LiNbP2 (R-3m)

This crystal was built from AgTaN2 (R-3m; itself made from NaNbN2 by substitution) by replacing N by P, then replacing Ta by Nb, then replacing Ag by Li.

Method
We optimised the atoms and lattice with plane-wave PBEsol in VASP, keeping the symmetry. For comparison we relaxed it with the machine-learned potential PET-MAD-S 1.6.

Computing times, on virtual CPUs of a shared server
Method | k-points | One run
PBEsol (VASP) | 14×14×14 | 3.3 min on 2 CPUs
PET-MAD-S 1.6 | n/a | under 1 s on 1 CPU
One run is the wall time to compute the 4-atom cell from scratch, at fixed geometry with those k-points, plus any analysis of its bands, orbitals and charges, which differs between methods.

The cell's proportions changed by 25% as it relaxed. The density of states is a broadened average over interpolated bands, and can be 20% or more from the value at the Fermi level itself. The formation energy's elemental references include orthorhombic P. The Fermi velocity is from interpolated bands, which at times puts it 10 to 20% too low.

Structure
The crystal is trigonal (R-3m). Its primitive cell in extended XYZ format, in Å:
4
Lattice="-3.3501 0 0 1.6751 -2.9013 0 1.6751 0.9671 6.6933" pbc="T T T"
P 0 -1.934 1.599
P 0 0 5.094
Li 1.675 -0.967 3.347
Nb 0 0 0

Stability
At 0 K, PET-MAD-S 1.6 finds no imaginary vibration in a supercell of 16 atoms.

Properties
Formation energy (eV/atom): PBEsol gives −0.595, PET-MAD-S 1.6 gives −0.693
Volume per atom (Å³): PBEsol gives 16.26, PET-MAD-S 1.6 gives 17.03
Bulk modulus (GPa): PET-MAD-S 1.6 gives 66
Density of states at E_F (states/eV per atom): PBEsol gives 0.40
Mean Fermi velocity (10⁵ m/s): PBEsol gives 4.0

It has no band gap in PBEsol, and the states at the Fermi level are mainly Nb d and P p.